Relaxed structures: K3Na2Br5

In K3Na2Br5, every K atom was replaced by Rb or Cs. Each began in the structure of K3Na2Br5, and the atoms and the lattice relaxed within its symmetry.

Rb3Na2Br5 (I4/mmm), held on the lattice of K3Na2Br5, relaxed in PBE:
{"group": "I4/mmm", "cell": {"a": 4.595, "c": 32.179}, "sites": [["Br", "2b", 0, 0, 0.5], ["Br", "4e", 0, 0, 0.1003], ["Br", "4e", 0, 0, 0.3091], ["Na", "4e", 0, 0, 0.4026], ["Rb", "2a", 0, 0, 0], ["Rb", "4e", 0, 0, 0.2015]]}
